Relaxed structures: MnSeTe

A uniaxial stress strained MnSeTe along [001]. Positive strain is tensile. Indices refer to the conventional cell of the ordered crystal (P21/c). The atoms and the rest of the lattice relaxed, so that the only stress is the imposed one.

MnSeTe (P21/c), -2.4% uniaxial strain along [001], spin-polarized, relaxed in PBEsol (GPAW):
{"group": "P2_1/c", "cell": {"a": 6.131, "b": 6.177, "c": 6.086, "beta": 93.88}, "sites": [["Mn", "2a", 0, 0, 0], ["Mn", "2d", 0.5, 0, 0.5], ["Se", "4e", 0.1443, 0.6315, 0.8732], ["Te", "4e", 0.3714, 0.1362, 0.8556]]}

MnSeTe (P21/c), -1.2% uniaxial strain along [001], spin-polarized, relaxed in PBEsol (GPAW):
{"group": "P2_1/c", "cell": {"a": 6.122, "b": 6.169, "c": 6.161, "beta": 94.07}, "sites": [["Mn", "2a", 0, 0, 0], ["Mn", "2d", 0.5, 0, 0.5], ["Se", "4e", 0.1439, 0.6314, 0.8728], ["Te", "4e", 0.373, 0.136, 0.854]]}

MnSeTe (P21/c), +1.2% uniaxial strain along [001], spin-polarized, relaxed in PBEsol (GPAW):
{"group": "P2_1/c", "cell": {"a": 6.101, "b": 6.158, "c": 6.311, "beta": 94.39}, "sites": [["Mn", "2a", 0, 0, 0], ["Mn", "2d", 0.5, 0, 0.5], ["Se", "4e", 0.1429, 0.6317, 0.8731], ["Te", "4e", 0.3759, 0.1357, 0.8514]]}

MnSeTe (P21/c), +2.4% uniaxial strain along [001], spin-polarized, relaxed in PBEsol (GPAW):
{"group": "P2_1/c", "cell": {"a": 6.089, "b": 6.154, "c": 6.385, "beta": 94.52}, "sites": [["Mn", "2a", 0, 0, 0], ["Mn", "2d", 0.5, 0, 0.5], ["Se", "4e", 0.1425, 0.632, 0.8736], ["Te", "4e", 0.3772, 0.1357, 0.8503]]}

MnSeTe (P21/c), +2.4% uniaxial strain along [001], other dimensions held, spin-polarized, relaxed in PBEsol (GPAW):
{"group": "P2_1/c", "cell": {"a": 6.113, "b": 6.163, "c": 6.386, "beta": 94.36}, "sites": [["Mn", "2a", 0, 0, 0], ["Mn", "2d", 0.5, 0, 0.5], ["Se", "4e", 0.1431, 0.6317, 0.8733], ["Te", "4e", 0.3772, 0.1356, 0.8508]]}
